V7FeAg4O16 (Pm)

The starting structure is that of NaV2O4 (Pm), with the V on one of its sites replaced by Fe, and Na replaced by Ag.

VASP relaxed the atoms and the lattice in PBE+U, with PBE PAW potentials (O, V_pv, Fe_pv, Ag), a 520 eV cutoff, Gaussian smearing of 0.05 eV, U = 3.25 eV on V d, U = 5.3 eV on Fe d and 3×8×2 k-points along the computed cell's own vectors. r2SCAN was run once at that geometry, with no U, from the same starting spins. The spins are collinear and spin–orbit coupling is left out, so no moment has an orbital part. An atom's moment is the part within a sphere round it, so the atoms' moments needn't add up to the cell's. In a test, such moments on V to Ni lay typically 0.2 to 0.4 μB from measured ordered moments. In a test, a search of spin orders like the one below ended with antiparallel spins for three in four known antiferromagnets, and with parallel ones for seven in eight ferromagnets.

Computing times, on virtual CPUs of a shared Intel Xeon server
Method | k-points | Work | Runs | Total CPU time
PBE+U (VASP) | 3×8×2 | 1 cell of 28 atoms, relaxed | 7 | 26 h
r2SCAN (VASP) | 3×8×2 | 1 cell of 28 atoms, fixed geometry | 1 | 3.6 h
A total includes any relaxation, mostly from another method's geometry, and further runs for band edges, spin states, other properties or references, whose cells and meshes can differ.

The PBE+U formation energy is against the pure elements, each relaxed by the same method but with no U on V or Fe. It includes the fitted corrections of Wang et al. (2021) that the Materials Project uses: −0.687 eV for each O, −1.700 eV for each V and −2.256 eV for each Fe. In a test on known compounds, such values lay typically 0.05 eV per atom from measured enthalpies, and over 0.18 in one case of ten. It doesn't show whether the crystal is stable against other compounds.

The crystal is monoclinic (Pm). Its 28-atom cell in extended XYZ format, in Å:
28
Lattice="9.3663 0 0.0099 0 3.0494 0 -0.0343 0 10.9135" pbc="T T T"
O 4.532 0 8.581
O 9.195 0 7.821
O 0.139 1.525 3.144
O 4.864 1.525 2.341
O 3.967 1.525 6.299
O 5.305 0 4.785
O 0.675 0 0.803
O 8.683 1.525 10.125
O 1.023 1.525 5.552
O 8.362 0 5.244
O 3.738 0 0.17
O 5.654 1.525 10.767
O 6.506 1.525 6.967
O 2.642 0 3.923
O 7.319 0 1.512
O 2.075 1.525 9.441
V 3.988 1.525 4.273
V 0.748 0 4.297
V 8.595 1.525 6.581
V 3.885 1.525 9.78
V 5.257 0 6.681
V 0.581 0 9.68
V 5.503 0 1.166
Fe 8.789 1.525 1.204
Ag 2.385 1.525 1.677
Ag 7.039 1.525 3.776
Ag 2.204 0 7.148
Ag 6.993 0 9.191

Spin moments in μB, in the same order of atoms:
PBE+U: −0.04 −0.04 0.03 −0.04 −0.02 −0.06 0.19 0.10 −0.02 −0.04 −0.03 −0.03 −0.04 −0.06 0.03 −0.09 1.89 1.14 1.88 1.19 1.15 1.88 1.13 4.27 0.02 0.00 0.00 0.00
r2SCAN: −0.06 −0.07 0.04 −0.04 −0.04 −0.05 0.24 0.13 −0.01 −0.05 −0.02 −0.02 −0.08 −0.09 0.06 −0.09 1.77 1.26 1.72 1.28 1.35 1.71 1.18 4.09 0.02 0.00 0.00 0.01

Property | Method and value
Net spin moment of the 28-atom cell | PBE+U gives 15.00 μB, r2SCAN gives 15.00 μB
Formation energy | PBE+U gives −1.900 eV/atom
Volume | PBE+U gives 11.13 Å³ per atom

In PBE+U the state given has parallel spins, and a gap at the computed k-points. Its spins started with sizes of 3 μB on V and 5 μB on Fe. The crystal was first relaxed from a start with parallel spins, and two other patterns of signs were then tried at that geometry. The first state is the one given. The nearest other had antiparallel spins that don't cancel, with a net moment of 3.00 μB for this cell, and lay 4 meV per atom of Fe or V above it. So small a difference leaves the true order open. The relaxation kept the symmetry of the atoms and their starting spins. Any distortions of under 0.02 Å were then averaged out.